Relaxed structures: Cd3ZnTe4

In Cd3ZnTe4, every Te atom was replaced by S or Se. Each began in the structure of Cd3ZnTe4, and the atoms and the lattice relaxed within its symmetry.

Cd3ZnTe4 (C2/m), unstable to distortion according to a learned potential, relaxed in PBEsol (VASP):
{"group": "C2/m", "cell": {"a": 13.926, "b": 4.171, "c": 7.256, "beta": 100.15}, "sites": [["Cd", "2d", 0, 0.5, 0.5], ["Cd", "4i", 0.244, 0, 0.7491], ["Te", "4i", 0.1179, 0.5, 0.8831], ["Te", "4i", 0.1231, 0, 0.3621], ["Zn", "2a", 0, 0, 0]]}

Cd3ZnS4 (C2/m), unstable to distortion according to a learned potential, relaxed in r2SCAN (VASP):
{"group": "C2/m", "cell": {"a": 12.591, "b": 3.796, "c": 6.572, "beta": 100.24}, "sites": [["Cd", "2d", 0, 0.5, 0.5], ["Cd", "4i", 0.2461, 0, 0.7513], ["S", "4i", 0.117, 0.5, 0.8767], ["S", "4i", 0.1226, 0, 0.3532], ["Zn", "2a", 0, 0, 0]]}

Cd3ZnS4 (C2/m), unstable to distortion according to a learned potential, relaxed in PBEsol (VASP):
{"group": "C2/m", "cell": {"a": 12.471, "b": 3.767, "c": 6.517, "beta": 100.36}, "sites": [["Cd", "2d", 0, 0.5, 0.5], ["Cd", "4i", 0.2457, 0, 0.7515], ["S", "4i", 0.117, 0.5, 0.8706], ["S", "4i", 0.1223, 0, 0.345], ["Zn", "2a", 0, 0, 0]]}

Cd3ZnSe4 (C2/m), unstable to distortion according to a learned potential, relaxed in PBEsol (VASP):
{"group": "C2/m", "cell": {"a": 13.022, "b": 3.94, "c": 6.831, "beta": 100.6}, "sites": [["Cd", "2d", 0, 0.5, 0.5], ["Cd", "4i", 0.2454, 0, 0.7513], ["Se", "4i", 0.1176, 0.5, 0.8643], ["Se", "4i", 0.1225, 0, 0.3391], ["Zn", "2a", 0, 0, 0]]}
